Relaxed structures: CsLiSeO4

In CsLiSeO4, every Cs atom was replaced by Na, K or Rb. Each began in the structure of CsLiSeO4, and the atoms and the lattice relaxed within its symmetry.

CsLiSeO4 (F-43m), relaxed in WC (GPAW):
{"group": "F-43m", "cell": {"a": 8.222}, "sites": [["Cs", "4a", 0, 0, 0], ["Li", "4c", 0.25, 0.25, 0.25], ["O", "16e", 0.1161, 0.1161, 0.3839], ["Se", "4b", 0, 0, 0.5]]}

CsLiSeO4 (F-43m), relaxed in LAK (VASP):
{"group": "F-43m", "cell": {"a": 8.131}, "sites": [["Cs", "4a", 0, 0, 0], ["Li", "4c", 0.25, 0.25, 0.25], ["O", "16e", 0.1169, 0.1169, 0.3831], ["Se", "4b", 0, 0, 0.5]]}

NaLiSeO4 (F-43m), unstable to distortion according to a learned potential, relaxed in PBEsol (VASP):
{"group": "F-43m", "cell": {"a": 8.033}, "sites": [["Li", "4c", 0.25, 0.25, 0.25], ["Na", "4a", 0, 0, 0], ["O", "16e", 0.1185, 0.1185, 0.3815], ["Se", "4b", 0, 0, 0.5]]}

NaLiSeO4 (F-43m), unstable to distortion according to a learned potential, relaxed in r2SCAN (VASP):
{"group": "F-43m", "cell": {"a": 7.986}, "sites": [["Li", "4c", 0.25, 0.25, 0.25], ["Na", "4a", 0, 0, 0], ["O", "16e", 0.1184, 0.1184, 0.3816], ["Se", "4b", 0, 0, 0.5]]}

NaLiSeO4 (F-43m), unstable to distortion according to a learned potential, relaxed in WC (GPAW):
{"group": "F-43m", "cell": {"a": 8.104}, "sites": [["Li", "4c", 0.25, 0.25, 0.25], ["Na", "4a", 0, 0, 0], ["O", "16e", 0.1175, 0.1175, 0.3825], ["Se", "4b", 0, 0, 0.5]]}

NaLiSeO4 (F-43m), unstable to distortion according to a learned potential, relaxed in LAK (VASP):
{"group": "F-43m", "cell": {"a": 7.994}, "sites": [["Li", "4c", 0.25, 0.25, 0.25], ["Na", "4a", 0, 0, 0], ["O", "16e", 0.1185, 0.1185, 0.3815], ["Se", "4b", 0, 0, 0.5]]}

KLiSeO4 (F-43m), unstable to distortion according to a learned potential, relaxed in PBEsol (VASP):
{"group": "F-43m", "cell": {"a": 8.071}, "sites": [["K", "4a", 0, 0, 0], ["Li", "4c", 0.25, 0.25, 0.25], ["O", "16e", 0.1181, 0.1181, 0.3819], ["Se", "4b", 0, 0, 0.5]]}

KLiSeO4 (F-43m), unstable to distortion according to a learned potential, relaxed in r2SCAN (VASP):
{"group": "F-43m", "cell": {"a": 8.028}, "sites": [["K", "4a", 0, 0, 0], ["Li", "4c", 0.25, 0.25, 0.25], ["O", "16e", 0.1179, 0.1179, 0.3821], ["Se", "4b", 0, 0, 0.5]]}

KLiSeO4 (F-43m), unstable to distortion according to a learned potential, relaxed in WC (GPAW):
{"group": "F-43m", "cell": {"a": 8.145}, "sites": [["K", "4a", 0, 0, 0], ["Li", "4c", 0.25, 0.25, 0.25], ["O", "16e", 0.117, 0.117, 0.383], ["Se", "4b", 0, 0, 0.5]]}

KLiSeO4 (F-43m), unstable to distortion according to a learned potential, relaxed in LAK (VASP):
{"group": "F-43m", "cell": {"a": 8.014}, "sites": [["K", "4a", 0, 0, 0], ["Li", "4c", 0.25, 0.25, 0.25], ["O", "16e", 0.1183, 0.1183, 0.3817], ["Se", "4b", 0, 0, 0.5]]}

RbLiSeO4 (F-43m), unstable to distortion according to a learned potential, relaxed in PBEsol (VASP):
{"group": "F-43m", "cell": {"a": 8.101}, "sites": [["Li", "4c", 0.25, 0.25, 0.25], ["O", "16e", 0.1177, 0.1177, 0.3823], ["Rb", "4a", 0, 0, 0], ["Se", "4b", 0, 0, 0.5]]}

RbLiSeO4 (F-43m), unstable to distortion according to a learned potential, relaxed in r2SCAN (VASP):
{"group": "F-43m", "cell": {"a": 8.065}, "sites": [["Li", "4c", 0.25, 0.25, 0.25], ["O", "16e", 0.1175, 0.1175, 0.3825], ["Rb", "4a", 0, 0, 0], ["Se", "4b", 0, 0, 0.5]]}

RbLiSeO4 (F-43m), unstable to distortion according to a learned potential, relaxed in WC (GPAW):
{"group": "F-43m", "cell": {"a": 8.172}, "sites": [["Li", "4c", 0.25, 0.25, 0.25], ["O", "16e", 0.1167, 0.1167, 0.3833], ["Rb", "4a", 0, 0, 0], ["Se", "4b", 0, 0, 0.5]]}

RbLiSeO4 (F-43m), unstable to distortion according to a learned potential, relaxed in LAK (VASP):
{"group": "F-43m", "cell": {"a": 8.048}, "sites": [["Li", "4c", 0.25, 0.25, 0.25], ["O", "16e", 0.1179, 0.1179, 0.3821], ["Rb", "4a", 0, 0, 0], ["Se", "4b", 0, 0, 0.5]]}

RbLiSeO4 (F-43m), held on the lattice of CsLiSeO4, relaxed in HSE06 (VASP):
{"group": "F-43m", "cell": {"a": 8.171}, "sites": [["Li", "4c", 0.25, 0.25, 0.25], ["O", "16e", 0.1156, 0.1156, 0.3844], ["Rb", "4a", 0, 0, 0], ["Se", "4b", 0, 0, 0.5]]}

RbLiSeO4 (F-43m), held on the lattice of CsLiSeO4, relaxed in PBEsol (VASP):
{"group": "F-43m", "cell": {"a": 8.159}, "sites": [["Li", "4c", 0.25, 0.25, 0.25], ["O", "16e", 0.1171, 0.1171, 0.3829], ["Rb", "4a", 0, 0, 0], ["Se", "4b", 0, 0, 0.5]]}

RbLiSeO4 (F-43m), held on the lattice of CsLiSeO4, relaxed in r2SCAN (VASP):
{"group": "F-43m", "cell": {"a": 8.142}, "sites": [["Li", "4c", 0.25, 0.25, 0.25], ["O", "16e", 0.1167, 0.1167, 0.3833], ["Rb", "4a", 0, 0, 0], ["Se", "4b", 0, 0, 0.5]]}

RbLiSeO4 (F-43m), held on the lattice of CsLiSeO4, relaxed in WC (GPAW):
{"group": "F-43m", "cell": {"a": 8.222}, "sites": [["Li", "4c", 0.25, 0.25, 0.25], ["O", "16e", 0.1162, 0.1162, 0.3838], ["Rb", "4a", 0, 0, 0], ["Se", "4b", 0, 0, 0.5]]}

RbLiSeO4 (F-43m), held on the lattice of CsLiSeO4, relaxed in LAK (VASP):
{"group": "F-43m", "cell": {"a": 8.131}, "sites": [["Li", "4c", 0.25, 0.25, 0.25], ["O", "16e", 0.117, 0.117, 0.383], ["Rb", "4a", 0, 0, 0], ["Se", "4b", 0, 0, 0.5]]}
